Relaxed structures: BaLaFeNbO6

In BaLaFeNbO6, every Nb atom was replaced by Ti, Hf or Ta. Each began in the structure of BaLaFeNbO6, and the atoms and the lattice relaxed within its symmetry.

BaLaFeNbO6 (I-4), spin-polarized, relaxed in PBEsol (VASP):
{"group": "I-4", "cell": {"a": 5.621, "c": 8.119}, "sites": [["Ba", "2a", 0, 0, 0], ["Fe", "2d", 0, 0.5, 0.75], ["La", "2b", 0, 0, 0.5], ["Nb", "2c", 0, 0.5, 0.25], ["O", "4f", 0, 0.5, 0.0045], ["O", "8g", 0.1958, 0.7945, 0.2685]]}

BaLaFeNbO6 (I-4), spin-polarized, relaxed in WC (GPAW):
{"group": "I-4", "cell": {"a": 5.632, "c": 8.135}, "sites": [["Ba", "2a", 0, 0, 0], ["Fe", "2d", 0, 0.5, 0.75], ["La", "2b", 0, 0, 0.5], ["Nb", "2c", 0, 0.5, 0.25], ["O", "4f", 0, 0.5, 0.0052], ["O", "8g", 0.196, 0.793, 0.2689]]}

BaLaFeNbO6 (I-4), spin-polarized, relaxed in SCAN+rVV10 (VASP):
{"group": "I-4", "cell": {"a": 5.642, "c": 8.134}, "sites": [["Ba", "2a", 0, 0, 0], ["Fe", "2d", 0, 0.5, 0.75], ["La", "2b", 0, 0, 0.5], ["Nb", "2c", 0, 0.5, 0.25], ["O", "4f", 0, 0.5, 0.0046], ["O", "8g", 0.1987, 0.7923, 0.2675]]}

BaLaFeNbO6 (I-4), spin-polarized, relaxed in MS2 (VASP) (doubtful):
{"group": "I-4", "cell": {"a": 5.603, "c": 7.979}, "sites": [["Ba", "2a", 0, 0, 0], ["Fe", "2d", 0, 0.5, 0.75], ["La", "2b", 0, 0, 0.5], ["Nb", "2c", 0, 0.5, 0.25], ["O", "4f", 0, 0.5, 0.5014], ["O", "8g", 0.2107, 0.2129, 0.7365]]}

BaLaFeTiO6 (I-4), spin-polarized, not the ground state, relaxed in PBEsol (VASP):
{"group": "I-4", "cell": {"a": 5.538, "c": 7.983}, "sites": [["Ba", "2a", 0, 0, 0], ["Fe", "2d", 0, 0.5, 0.75], ["La", "2b", 0, 0, 0.5], ["O", "4f", 0, 0.5, 0.0036], ["O", "8g", 0.2046, 0.7879, 0.268], ["Ti", "2c", 0, 0.5, 0.25]]}

BaLaFeHfO6 (I-4), spin-polarized, not the ground state, relaxed in PBEsol (VASP) (doubtful: two programs disagree under PBEsol):
{"group": "I-4", "cell": {"a": 5.65, "c": 8.176}, "sites": [["Ba", "2a", 0, 0, 0], ["Fe", "2d", 0, 0.5, 0.75], ["Hf", "2c", 0, 0.5, 0.25], ["La", "2b", 0, 0, 0.5], ["O", "4f", 0, 0.5, 0.502], ["O", "8g", 0.1951, 0.199, 0.7294]]}

BaLaFeTaO6 (I-4), spin-polarized, relaxed in WC (GPAW):
{"group": "I-4", "cell": {"a": 5.645, "c": 8.165}, "sites": [["Ba", "2a", 0, 0, 0], ["Fe", "2d", 0, 0.5, 0.75], ["La", "2b", 0, 0, 0.5], ["O", "4f", 0, 0.5, 0.0057], ["O", "8g", 0.194, 0.7942, 0.2689], ["Ta", "2c", 0, 0.5, 0.25]]}

BaLaFeTaO6 (I-4), spin-polarized, relaxed in SCAN+rVV10 (VASP):
{"group": "I-4", "cell": {"a": 5.63, "c": 8.228}, "sites": [["Ba", "2a", 0, 0, 0], ["Fe", "2d", 0, 0.5, 0.75], ["La", "2b", 0, 0, 0.5], ["O", "4f", 0, 0.5, 0.0083], ["O", "8g", 0.1935, 0.7944, 0.2677], ["Ta", "2c", 0, 0.5, 0.25]]}

BaLaFeTaO6 (I-4), spin-polarized, relaxed in MS2 (VASP):
{"group": "I-4", "cell": {"a": 5.639, "c": 8.244}, "sites": [["Ba", "2a", 0, 0, 0], ["Fe", "2d", 0, 0.5, 0.75], ["La", "2b", 0, 0, 0.5], ["O", "4f", 0, 0.5, 0.0084], ["O", "8g", 0.1913, 0.7962, 0.2685], ["Ta", "2c", 0, 0.5, 0.25]]}
